Crystal record: SnPTe3 (R-3)

SnPTe3 was derived from SiBiTe3 (R-3) by replacing Si by Sn, then replacing Bi by P.

How was it computed?
Structure relaxed by rev-vdW-DF2 in the program VASP.

Computing times, on virtual CPUs of a shared Intel Xeon server
Method | k-points | One run
rev-vdW-DF2 (VASP) | 5×5×5 | not given
r2SCAN+D3(BJ) (GPAW) | 5×5×5 | 2.6 min on 8 CPUs
mTASK (VASP) | 5×5×5 | not given
HSE06+D3(BJ) (VASP) | 6×6×6 | not given
One run is the wall time to compute the 10-atom cell from scratch, at fixed geometry with those k-points, plus any analysis of its bands, orbitals and charges, which differs between methods. HSE06+D3(BJ) (VASP) takes its exact exchange from every second k-point along each axis.

A machine-learned potential finds that this structure, once disturbed, distorts and gains at least 77 meV per atom. The formation energy's elemental references include orthorhombic P. The density of states is a broadened average over interpolated bands, and can be 20% or more from the value at the Fermi level itself.

Where are the atoms?
The crystal is trigonal (R-3). Its primitive cell in POSCAR format:
SnPTe3
1.0
3.5769 2.0651 7.0463
-3.5769 2.0651 7.0463
0 -4.1303 7.0463
Sn Te P
2 6 2
Direct
0.5655 0.5655 0.5655
0.4345 0.4345 0.4345
0.7917 0.0171 0.4132
0.2083 0.9829 0.5868
0.0171 0.4132 0.7917
0.9829 0.5868 0.2083
0.4132 0.7917 0.0171
0.5868 0.2083 0.9829
0.8114 0.8114 0.8114
0.1886 0.1886 0.1886

What is known of its stability?
In rev-vdW-DF2 it is unstable against its elements.

What does the calculation predict?
Property | rev-vdW-DF2
Formation energy (eV/atom) | 0.092
Volume per atom (Å³) | 31.23
Density of states at E_F (states/eV per atom) | 0.15

It has no band gap in rev-vdW-DF2, and the states at the Fermi level are mainly Te p.